Relaxed structures: HfZr5N6

In HfZr5N6, every Zr atom was replaced by Ti, Nb or Mo. Each began in the structure of HfZr5N6, and the atoms and the lattice relaxed within its symmetry.

HfTi5N6 (P-6m2), relaxed in PBEsol (GPAW):
{"group": "P-6m2", "cell": {"a": 2.956, "c": 15.394}, "sites": [["Hf", "1a", 0, 0, 0], ["N", "2i", "2/3", "1/3", 0.0902], ["N", "2i", "2/3", "1/3", 0.254], ["N", "2i", "2/3", "1/3", 0.418], ["Ti", "1d", "1/3", "2/3", 0.5], ["Ti", "2g", 0, 0, 0.3362], ["Ti", "2h", "1/3", "2/3", 0.1725]]}

HfNb5N6 (P-6m2), held on the lattice of HfZr5N6, relaxed in PBEsol (GPAW):
{"group": "P-6m2", "cell": {"a": 3.153, "c": 16.279}, "sites": [["Hf", "1a", 0, 0, 0], ["N", "2i", "2/3", "1/3", 0.0863], ["N", "2i", "2/3", "1/3", 0.2509], ["N", "2i", "2/3", "1/3", 0.4169], ["Nb", "1d", "1/3", "2/3", 0.5], ["Nb", "2g", 0, 0, 0.3339], ["Nb", "2h", "1/3", "2/3", 0.1672]]}
